Relaxed structures: NCl

The crystal structure of NCl was changed from P-1 to rocksalt, zinc blende or wurtzite. The composition was held, and the atoms and the lattice relaxed within each structure's symmetry.

NCl (P-1), relaxed in rev-vdW-DF2 (VASP):
{"group": "P-1", "cell": {"a": 3.746, "b": 5.056, "c": 5.252, "alpha": 71.68, "beta": 89.99, "gamma": 86.67}, "sites": [["Cl", "2i", 0.4095, 0.6145, 0.6144], ["N", "2i", 0.0733, 0.9458, 0.9369]]}

NCl (Fm-3m), unstable to distortion according to a learned potential, relaxed in rev-vdW-DF2 (VASP):
{"group": "Fm-3m", "cell": {"a": 4.638}, "sites": [["Cl", "4b", 0, 0, 0.5], ["N", "4a", 0, 0, 0]]}

NCl (Fm-3m), unstable to distortion according to a learned potential, relaxed in r2SCAN+rVV10 (VASP):
{"group": "Fm-3m", "cell": {"a": 4.61}, "sites": [["Cl", "4b", 0, 0, 0.5], ["N", "4a", 0, 0, 0]]}

NCl (F-43m), unstable to distortion according to a learned potential, relaxed in rev-vdW-DF2 (VASP):
{"group": "F-43m", "cell": {"a": 5.161}, "sites": [["Cl", "4d", 0.25, 0.25, 0.75], ["N", "4a", 0, 0, 0]]}

NCl (F-43m), unstable to distortion according to a learned potential, relaxed in r2SCAN+rVV10 (VASP):
{"group": "F-43m", "cell": {"a": 5.123}, "sites": [["Cl", "4d", 0.25, 0.25, 0.75], ["N", "4a", 0, 0, 0]]}
